Crystal record: Ag4Zn4In3Ga (P3m1)

Ag4Zn4In3Ga was modelled from AgZnGa (P3m1) by replacing 75% of the Ga by In in an ordered pattern.

Structure relaxed by PBEsol in a DFT program. Relaxed separately: the machine-learned potential PET-MAD-S 1.6 and r2SCAN.

Computing times, on virtual CPUs of a shared Intel Xeon server
Method | k-points | One run
PBEsol | 6×6×5 | 1.8 min on 1 CPU
r2SCAN | 6×6×5 | 81 s on 1 CPU
PET-MAD-S 1.6 | n/a | under 1 s on 1 CPU
One run is the wall time to compute the 12-atom cell from scratch, at fixed geometry with those k-points, plus any analysis of its bands, orbitals and charges, which differs between methods.

PBEsol: This metal's shear constants change too much with the k-mesh or smearing to give. The density of states is a broadened average over interpolated bands, and can be 20% or more from the value at the Fermi level itself.

The crystal is trigonal (P3m1). Its primitive cell in extended XYZ format, in Å:
12
Lattice="6.1005 0 0 -3.0502 5.2832 0 0 0 6.6483" pbc="T T T"
Zn 0.096 1.705 2.122
Zn -1.525 4.514 2.122
Zn 2.954 1.705 2.122
Zn 1.525 4.403 2.035
Ga 1.525 0.881 4.424
In -0.006 3.519 4.379
In 4.575 0.887 4.379
In 3.056 3.519 4.379
Ag 0.022 0.013 0.036
Ag -1.525 2.642 0.161
Ag 3.028 0.013 0.036
Ag 1.525 2.616 0.036

Property | PBEsol | PET-MAD-S 1.6 | r2SCAN
Formation energy (eV/atom) | 0.045 | 0.044 | 0.069
Volume per atom (Å³) | 17.86 | 18.21 | 18.35
Bulk modulus (GPa) | 77 | 66 | 71
Density of states within 0.4 eV of E_F (states/eV per atom) | 0.34 | n/a | 0.32

It has no band gap in PBEsol.

At 0 K, PBEsol finds no imaginary vibration at the zone centre. In PBEsol it is unstable against its elements.